Ta4NbMoC3 (P3m1)

The starting structure is that of Ta2C (P-3m1), with 1/6 of the Ta replaced by Mo and 1/6 of the Ta replaced by Nb in one ordered arrangement.

How was it computed?
Structure relaxed by r2SCAN in a DFT program. Relaxed separately: PBEsol.

Computing times, on virtual CPUs of a shared Intel Xeon server
Method | k-points | One run
r2SCAN | 12×12×2 | 3 min on 1 CPU
PBEsol | 12×12×2 | 88 s on 1 CPU
r2SCAN+SOC | 12×12×2 | 3.2 min on 2 CPUs
HSE06 | 11×11×2 | 2.1 min on 6 CPUs
HISS | 11×11×2 | 2.8 min on 4 CPUs
One run is the wall time to compute the 9-atom cell from scratch, at fixed geometry with those k-points, plus any analysis of its bands, orbitals and charges, which differs between methods.

The formation energy's elemental references include diamond-cubic C. The resistivity is only the part that phonons cause in a perfect, ordered crystal, by the Boltzmann equation with harmonic phonons and no thermal expansion. In tests, half of 74 compounds measured 1.1 to 2 times r2SCAN's value, or 1.2 to 2.1 times PBEsol's, in part from their defects. A quarter measured more, carbides often several times as much, and a few about a third less than was computed. Spin-orbit coupling is left out, and can matter with Ta: in tests with Ta, W, Re, Ir and Pt, leaving it out put the resistivity 4 to 36% low. The mean over directions is the inverse of the mean conductivity, and is near a polycrystal's value.

Where are the atoms?
The crystal is trigonal (P3m1). Its primitive cell in fractional coordinates:
a, b, c = 3.107, 3.107, 14.677 Å; α, β, γ = 90°, 90°, 120°
C 0 0 0.9991
C 0 0 0.3355
C 0 0 0.663
Nb 0.3333 0.6667 0.4217
Mo 0.6667 0.3333 0.5845
Ta 0.3333 0.6667 0.0842
Ta 0.6667 0.3333 0.2513
Ta 0.3333 0.6667 0.7471
Ta 0.6667 0.3333 0.9138

What is known of its stability?
At 0 K, r2SCAN finds no imaginary vibration in a supercell of 450 atoms.

What does the calculation predict?
Property | Method and value
Formation energy (eV/atom) | r2SCAN gives −0.614, PBEsol gives −0.567
Volume per atom (Å³) | r2SCAN gives 13.63, PBEsol gives 13.42
Resistivity from phonons at 300 K (mean over directions), in μΩ cm | r2SCAN gives 17.7, PBEsol gives 17.8
Bulk modulus (GPa) | PBEsol gives 267

It has no band gap in r2SCAN, and the states at the Fermi level are mainly Ta d and Mo d. It has none in HSE06 or HISS either.